Relaxed structures: Ga7P5Sb2

In Ga7P5Sb2, one Ga atom in 21 (site 3 of 7) was replaced by Zn, In or Sn. All runs used one cell of 42 atoms, in which the atoms and the lattice relaxed.

Ga7P5Sb2 (Cm), relaxed in r2SCAN:
{"group": "Cm", "cell": {"a": 6.912, "b": 3.99, "c": 23.009, "beta": 95.75}, "sites": [["Ga", "2a", 0.0738, 0.5, 0.7214], ["Ga", "2a", 0.1416, 0, 0.425], ["Ga", "2a", 0.2179, 0.5, 0.1536], ["Ga", "2a", 0.2857, 0, 0.8572], ["Ga", "2a", 0.3532, 0.5, 0.5597], ["Ga", "2a", 0.4298, 0, 0.2893], ["Ga", "2a", 0.4973, 0.5, 0.9919], ["P", "2a", 0.1072, 0, 0.3215], ["P", "2a", 0.2512, 0, 0.7537], ["P", "2a", 0.319, 0.5, 0.4572], ["P", "2a", 0.3953, 0, 0.1858], ["P", "2a", 0.4632, 0.5, 0.8894], ["Sb", "2a", 0.0354, 0.5, 0.6061], ["Sb", "2a", 0.1794, 0.5, 0.0383]]}

Ga7P5Sb2 (Cm), relaxed in PBEsol:
{"group": "Cm", "cell": {"a": 6.892, "b": 3.979, "c": 22.953, "beta": 95.75}, "sites": [["Ga", "2a", 0.074, 0.5, 0.7221], ["Ga", "2a", 0.1415, 0, 0.4247], ["Ga", "2a", 0.2182, 0.5, 0.1544], ["Ga", "2a", 0.2857, 0, 0.857], ["Ga", "2a", 0.353, 0.5, 0.559], ["Ga", "2a", 0.4298, 0, 0.2895], ["Ga", "2a", 0.4971, 0.5, 0.9915], ["P", "2a", 0.1071, 0, 0.3212], ["P", "2a", 0.2512, 0, 0.7535], ["P", "2a", 0.3188, 0.5, 0.4566], ["P", "2a", 0.3954, 0, 0.1859], ["P", "2a", 0.4631, 0.5, 0.8891], ["Sb", "2a", 0.0356, 0.5, 0.6066], ["Sb", "2a", 0.1796, 0.5, 0.0389]]}

Ga7P5Sb2 (Cm), relaxed in r2SCAN+rVV10:
{"group": "Cm", "cell": {"a": 6.887, "b": 3.976, "c": 22.935, "beta": 95.75}, "sites": [["Ga", "2a", 0.0028, 0, 0.0082], ["Ga", "2a", 0.0702, 0.5, 0.7107], ["Ga", "2a", 0.1468, 0, 0.4404], ["Ga", "2a", 0.2143, 0.5, 0.1428], ["Ga", "2a", 0.2821, 0, 0.8464], ["Ga", "2a", 0.3584, 0.5, 0.575], ["Ga", "2a", 0.4262, 0, 0.2786], ["P", "2a", 0.0369, 0, 0.1107], ["P", "2a", 0.1047, 0.5, 0.8142], ["P", "2a", 0.181, 0, 0.5429], ["P", "2a", 0.2488, 0.5, 0.2464], ["P", "2a", 0.3928, 0.5, 0.6785], ["Sb", "2a", 0.3206, 0, 0.9616], ["Sb", "2a", 0.4646, 0, 0.3938]]}

Zn substituting for Ga (site 3 of 7) in Ga7P5Sb2 (Cm), 1 in 21, spin-polarized, relaxed in r2SCAN:
42
Lattice="-5.9533 -3.4386 0.0002 0.0012 6.875 0.0002 1.9848 -1.1459 -23.0337" pbc="T T T"
Sb -3.968 -0.001 -22.144
Sb 0 0 -22.133
Sb -1.983 3.437 -22.144
Ga -3.967 -0.002 -19.5
Ga 0.001 -0.001 -19.494
Ga -1.982 3.437 -19.5
P -3.967 -2.293 -18.753
P -1.984 1.145 -18.754
P 0.002 4.582 -18.753
Ga -3.968 -2.292 -16.383
Ga -1.984 1.145 -16.385
Ga 0.001 4.582 -16.383
P -1.984 -1.146 -15.64
P -3.967 2.291 -15.64
P 0 2.291 -15.64
Ga -1.985 -1.144 -13.271
Ga -3.967 2.29 -13.271
Ga -0.001 2.291 -13.271
P -3.972 -0.002 -12.526
P 0.002 -0.001 -12.525
P -1.984 3.441 -12.526
Ga -3.942 0.01 -10.182
Ga -0.019 0.011 -10.182
Ga -1.98 3.409 -10.182
Sb -3.969 -2.292 -9.024
Sb -1.984 1.146 -8.982
Sb 0.001 4.583 -9.024
Ga -3.969 -2.292 -6.309
Zn -1.984 1.146 -6.299
Ga 0.001 4.583 -6.309
P -1.985 -1.151 -5.67
P -3.972 2.293 -5.669
P 0.004 2.294 -5.67
Ga -1.984 -1.159 -3.32
Ga -3.979 2.297 -3.32
Ga 0.011 2.298 -3.32
P -3.962 0.003 -2.551
P -0.007 0.004 -2.551
P -1.984 3.43 -2.551
Ga -3.964 0.002 -0.224
Ga -0.004 0.002 -0.225
Ga -1.984 3.432 -0.224

Zn substituting for Ga (site 3 of 7) in Ga7P5Sb2 (Cm), 1 in 21, spin-polarized, relaxed in PBEsol:
42
Lattice="-5.9322 -3.4252 0.0001 0.0002 6.8501 0.0001 1.978 -1.142 -22.9701" pbc="T T T"
Sb -3.954 0 -22.079
Sb 0.001 0 -22.067
Sb -1.977 3.425 -22.079
Ga -3.954 -0.001 -19.444
Ga 0.001 -0.001 -19.437
Ga -1.976 3.425 -19.444
P -3.953 -2.283 -18.7
P -1.977 1.142 -18.701
P 0.001 4.565 -18.7
Ga -3.954 -2.283 -16.336
Ga -1.978 1.142 -16.338
Ga 0.001 4.566 -16.336
P -1.977 -1.141 -15.596
P -3.954 2.283 -15.596
P 0 2.282 -15.596
Ga -1.978 -1.139 -13.233
Ga -3.954 2.283 -13.233
Ga -0.002 2.282 -13.233
P -3.958 -0.001 -12.492
P 0.002 -0.001 -12.491
P -1.978 3.428 -12.492
Ga -3.928 0.014 -10.153
Ga -0.024 0.014 -10.153
Ga -1.976 3.395 -10.153
Sb -3.954 -2.284 -8.992
Sb 0 4.566 -8.992
Sb -1.977 1.141 -8.938
Ga -3.955 -2.283 -6.293
Zn -1.977 1.142 -6.278
Ga 0 4.567 -6.293
P -1.978 -1.138 -5.661
P -3.952 2.282 -5.661
P -0.003 2.282 -5.661
Ga -1.977 -1.154 -3.315
Ga -3.965 2.289 -3.315
Ga 0.011 2.289 -3.315
P -3.948 0.004 -2.552
P -0.006 0.004 -2.552
P -1.977 3.417 -2.552
Ga -3.95 0.002 -0.229
Ga -0.004 0.002 -0.229
Ga -1.977 3.42 -0.229

Zn substituting for Ga (site 3 of 7) in Ga7P5Sb2 (Cm), 1 in 21, spin-polarized, relaxed in r2SCAN+rVV10:
42
Lattice="-5.9316 -3.4247 0 0 6.8493 0 1.9772 -1.1416 -22.9576" pbc="T T T"
Sb -3.955 0 -22.069
Sb 0 0 -22.057
Sb -1.978 3.425 -22.069
Ga -3.954 0 -19.436
Ga 0.001 0 -19.429
Ga -1.977 3.424 -19.436
P -3.953 -2.283 -18.691
P -1.977 1.142 -18.692
P 0.001 4.565 -18.691
Ga -3.954 -2.283 -16.328
Ga -1.978 1.142 -16.33
Ga 0 4.565 -16.328
P -1.977 -1.141 -15.588
P -3.954 2.283 -15.588
P 0 2.282 -15.588
Ga -1.977 -1.139 -13.226
Ga -3.953 2.282 -13.226
Ga -0.002 2.282 -13.226
P -3.958 -0.001 -12.484
P 0.002 -0.001 -12.484
P -1.978 3.428 -12.484
Ga -3.931 0.013 -10.148
Ga -0.022 0.013 -10.147
Ga -1.977 3.398 -10.148
Sb -3.954 -2.283 -8.991
Sb 0 4.566 -8.991
Sb -1.977 1.141 -8.946
Ga -3.955 -2.283 -6.291
Zn -1.977 1.142 -6.279
Ga 0 4.566 -6.291
P -1.977 -1.145 -5.654
P -3.958 2.285 -5.654
P 0.003 2.285 -5.654
Ga -1.977 -1.154 -3.311
Ga -3.965 2.289 -3.311
Ga 0.011 2.289 -3.311
P -3.948 0.004 -2.545
P -0.006 0.004 -2.545
P -1.977 3.417 -2.545
Ga -3.951 0.003 -0.226
Ga -0.004 0.003 -0.226
Ga -1.978 3.42 -0.226

In substituting for Ga (site 3 of 7) in Ga7P5Sb2 (Cm), 1 in 21, relaxed in r2SCAN:
42
Lattice="-6.0081 -3.4687 0.0001 -0.0001 6.9375 0.0001 2.0031 -1.1565 -22.9737" pbc="T T T"
Sb -4.006 0 -22.087
Sb 0 0 -22.067
Sb -2.003 3.469 -22.087
Ga -4.005 -0.001 -19.443
Ga 0.001 -0.001 -19.431
Ga -2.002 3.469 -19.443
P -4.003 -2.312 -18.703
P -2.003 1.157 -18.708
P 0.001 4.623 -18.703
Ga -4.004 -2.312 -16.334
Ga -2.004 1.157 -16.341
Ga 0 4.624 -16.334
P -2.002 -1.152 -15.603
P -4.003 2.311 -15.603
P -0.003 2.31 -15.603
Ga -2.003 -1.152 -13.234
Ga -4.002 2.311 -13.234
Ga -0.003 2.31 -13.234
P -4.016 -0.006 -12.501
P 0.01 -0.006 -12.5
P -2.003 3.481 -12.501
Ga -4.036 -0.018 -10.152
Ga 0.031 -0.018 -10.152
Ga -2.003 3.505 -10.152
Sb -2.003 1.156 -9.206
Sb -4.005 -2.313 -9.044
Sb 0 4.625 -9.044
Ga -4.005 -2.312 -6.383
In -2.003 1.156 -6.434
Ga 0 4.625 -6.383
P -2.003 -1.272 -5.609
P -4.106 2.37 -5.609
P 0.1 2.37 -5.609
Ga -2.003 -1.177 -3.243
Ga -4.023 2.323 -3.243
Ga 0.018 2.323 -3.243
P -3.994 0.007 -2.509
P -0.011 0.006 -2.509
P -2.003 3.456 -2.509
Ga -3.999 0.004 -0.162
Ga -0.007 0.004 -0.162
Ga -2.003 3.461 -0.162

In substituting for Ga (site 3 of 7) in Ga7P5Sb2 (Cm), 1 in 21, relaxed in PBEsol:
42
Lattice="-5.9912 -3.4587 0.0001 -0.0002 6.9178 0.0001 1.9978 -1.1534 -22.9133" pbc="T T T"
Sb -3.994 0 -22.015
Sb 0.001 -0.001 -21.993
Sb -1.997 3.459 -22.015
Ga -3.994 -0.001 -19.372
Ga 0.002 -0.001 -19.358
Ga -1.996 3.459 -19.372
P -3.992 -2.306 -18.652
P -1.998 1.153 -18.658
P 0.001 4.61 -18.652
Ga -3.992 -2.305 -16.285
Ga -1.998 1.154 -16.294
Ga 0 4.61 -16.285
P -1.996 -1.149 -15.57
P -3.991 2.304 -15.57
P -0.003 2.303 -15.57
Ga -1.997 -1.148 -13.208
Ga -3.991 2.304 -13.208
Ga -0.004 2.303 -13.208
P -4.005 -0.006 -12.483
P 0.01 -0.006 -12.482
P -1.997 3.471 -12.483
Ga -4.026 -0.019 -10.144
Ga 0.033 -0.019 -10.143
Ga -1.997 3.496 -10.144
Sb -1.997 1.153 -9.177
Sb -3.993 -2.306 -9.016
Sb 0 4.611 -9.016
Ga -3.994 -2.306 -6.361
In -1.997 1.153 -6.412
Ga 0 4.612 -6.361
P -1.997 -1.265 -5.593
P -4.092 2.362 -5.593
P 0.097 2.362 -5.593
Ga -1.997 -1.173 -3.228
Ga -4.011 2.316 -3.228
Ga 0.017 2.316 -3.228
P -3.983 0.006 -2.507
P -0.011 0.006 -2.507
P -1.997 3.446 -2.507
Ga -3.987 0.005 -0.166
Ga -0.008 0.004 -0.166
Ga -1.998 3.45 -0.166

In substituting for Ga (site 3 of 7) in Ga7P5Sb2 (Cm), 1 in 21, relaxed in r2SCAN+rVV10:
42
Lattice="-5.9865 -3.4562 0.0001 -0.0001 6.9126 0.0001 1.996 -1.1524 -22.8969" pbc="T T T"
Sb -3.991 0 -22.011
Sb 0.001 0 -21.99
Sb -1.995 3.457 -22.011
Ga -3.991 -0.001 -19.378
Ga 0.001 -0.001 -19.365
Ga -1.995 3.457 -19.378
P -3.989 -2.304 -18.642
P -1.996 1.152 -18.647
P 0.001 4.606 -18.642
Ga -3.989 -2.304 -16.279
Ga -1.996 1.153 -16.287
Ga 0 4.607 -16.279
P -1.995 -1.148 -15.552
P -3.988 2.303 -15.552
P -0.003 2.301 -15.552
Ga -1.995 -1.147 -13.19
Ga -3.987 2.302 -13.19
Ga -0.004 2.302 -13.19
P -4.002 -0.006 -12.461
P 0.011 -0.006 -12.46
P -1.996 3.469 -12.461
Ga -4.023 -0.019 -10.12
Ga 0.033 -0.019 -10.119
Ga -1.995 3.493 -10.12
Sb -1.995 1.152 -9.175
Sb -3.991 -2.304 -9.01
Sb 0 4.608 -9.01
Ga -3.991 -2.304 -6.361
In -1.995 1.152 -6.413
Ga 0 4.608 -6.361
P -1.995 -1.268 -5.59
P -4.091 2.362 -5.591
P 0.1 2.362 -5.59
Ga -1.995 -1.172 -3.231
Ga -4.008 2.314 -3.231
Ga 0.018 2.314 -3.231
P -3.979 0.007 -2.502
P -0.011 0.006 -2.502
P -1.995 3.443 -2.502
Ga -3.984 0.005 -0.162
Ga -0.007 0.004 -0.162
Ga -1.996 3.448 -0.162

Sn substituting for Ga (site 3 of 7) in Ga7P5Sb2 (Cm), 1 in 21, relaxed in r2SCAN:
42
Lattice="-6.0348 -3.4847 0.0005 0.0004 6.9687 0.0005 2.0143 -1.163 -22.9128" pbc="T T T"
Sb -4.02 -0.002 -22.031
Sb 0.004 -0.002 -22.008
Sb -2.008 3.483 -22.031
Ga -4.022 -0.001 -19.38
Ga 0.002 -0.001 -19.366
Ga -2.01 3.484 -19.38
P -4.02 -2.323 -18.657
P -2.011 1.161 -18.661
P 0.002 4.643 -18.657
Ga -4.02 -2.323 -16.287
Ga -2.011 1.161 -16.293
Ga 0.002 4.643 -16.287
P -2.009 -1.16 -15.57
P -4.019 2.321 -15.569
P 0 2.32 -15.57
Ga -2.011 -1.159 -13.207
Ga -4.02 2.321 -13.206
Ga -0.001 2.321 -13.207
P -4.029 -0.005 -12.477
P 0.007 -0.004 -12.477
P -2.01 3.491 -12.477
Ga -4.059 -0.022 -10.134
Ga 0.037 -0.022 -10.134
Ga -2.011 3.526 -10.134
Sb -2.011 1.161 -9.182
Sb -4.022 -2.323 -9.036
Sb 0.001 4.645 -9.036
Ga -4.023 -2.322 -6.389
Sn -2.008 1.159 -6.357
Ga -0.001 4.645 -6.389
P -2.014 -1.335 -5.588
P -4.167 2.406 -5.592
P 0.149 2.412 -5.588
Ga -2.01 -1.188 -3.207
Ga -4.042 2.334 -3.209
Ga 0.024 2.335 -3.207
P -4.007 0.007 -2.508
P -0.012 0.007 -2.51
P -2.01 3.467 -2.508
Ga -4.014 0.005 -0.152
Ga -0.007 0.004 -0.154
Ga -2.011 3.474 -0.152

Sn substituting for Ga (site 3 of 7) in Ga7P5Sb2 (Cm), 1 in 21, relaxed in PBEsol:
42
Lattice="-6.0142 -3.4732 0.0007 0.0008 6.9451 0.0007 2.0087 -1.1597 -22.8571" pbc="T T T"
Sb -4.005 -0.003 -21.97
Sb -2 3.47 -21.97
Sb 0.006 -0.003 -21.947
Ga -4.007 -0.002 -19.329
Ga 0.004 -0.002 -19.314
Ga -2.002 3.471 -19.329
P -4.004 -2.316 -18.61
P -2.003 1.157 -18.616
P 0.003 4.626 -18.61
Ga -2.003 1.156 -16.252
Ga -4.005 -2.316 -16.245
Ga 0.003 4.627 -16.245
P -2.001 -1.156 -15.535
P -4.004 2.312 -15.534
P 0.001 2.311 -15.535
Ga -2.003 -1.155 -13.176
Ga -4.005 2.312 -13.175
Ga -0.001 2.312 -13.176
P -4.015 -0.005 -12.454
P 0.008 -0.005 -12.453
P -2.003 3.48 -12.454
Ga -4.049 -0.024 -10.116
Ga 0.041 -0.024 -10.116
Ga -2.003 3.519 -10.116
Sb -2.004 1.157 -9.167
Sb -4.009 -2.316 -9.008
Sb 0.001 4.63 -9.008
Ga -4.01 -2.314 -6.372
Sn -1.999 1.154 -6.35
Ga -0.001 4.63 -6.372
P -2.009 -1.325 -5.57
P -4.145 2.393 -5.577
P 0.143 2.402 -5.57
Ga -2.003 -1.181 -3.194
Ga -4.023 2.323 -3.199
Ga 0.021 2.325 -3.194
P -3.994 0.006 -2.502
P -0.009 0.005 -2.506
P -2.002 3.456 -2.502
Ga -4 0.005 -0.152
Ga -0.007 0.004 -0.156
Ga -2.004 3.462 -0.152

Sn substituting for Ga (site 3 of 7) in Ga7P5Sb2 (Cm), 1 in 21, relaxed in r2SCAN+rVV10:
42
Lattice="-6.0139 -3.4726 0.0005 0.0004 6.9445 0.0005 2.0073 -1.1589 -22.8237" pbc="T T T"
Sb -4.006 -0.002 -21.945
Sb 0.004 -0.002 -21.921
Sb -2.001 3.471 -21.945
Ga -4.008 -0.001 -19.306
Ga 0.002 -0.001 -19.291
Ga -2.003 3.472 -19.306
P -4.005 -2.315 -18.586
P -2.004 1.157 -18.59
P 0.002 4.626 -18.586
Ga -4.006 -2.315 -16.222
Ga -2.004 1.157 -16.228
Ga 0.002 4.627 -16.222
P -2.002 -1.156 -15.51
P -4.006 2.313 -15.509
P 0 2.312 -15.51
Ga -2.004 -1.155 -13.153
Ga -4.006 2.313 -13.152
Ga -0.001 2.313 -13.153
P -4.014 -0.004 -12.429
P 0.007 -0.004 -12.429
P -2.003 3.478 -12.429
Ga -4.044 -0.021 -10.093
Ga 0.036 -0.021 -10.092
Ga -2.004 3.513 -10.093
Sb -2.004 1.157 -9.136
Sb -4.008 -2.315 -8.998
Sb 0.001 4.629 -8.998
Ga -4.009 -2.315 -6.366
Ga 0 4.63 -6.366
Sn -2.002 1.156 -6.322
P -2.006 -1.332 -5.569
P -4.156 2.4 -5.571
P 0.15 2.403 -5.569
Ga -2.003 -1.184 -3.195
Ga -4.028 2.325 -3.196
Ga 0.023 2.326 -3.195
P -3.993 0.007 -2.503
P -0.012 0.007 -2.505
P -2.003 3.454 -2.503
Ga -4 0.005 -0.155
Ga -0.008 0.004 -0.157
Ga -2.004 3.462 -0.155
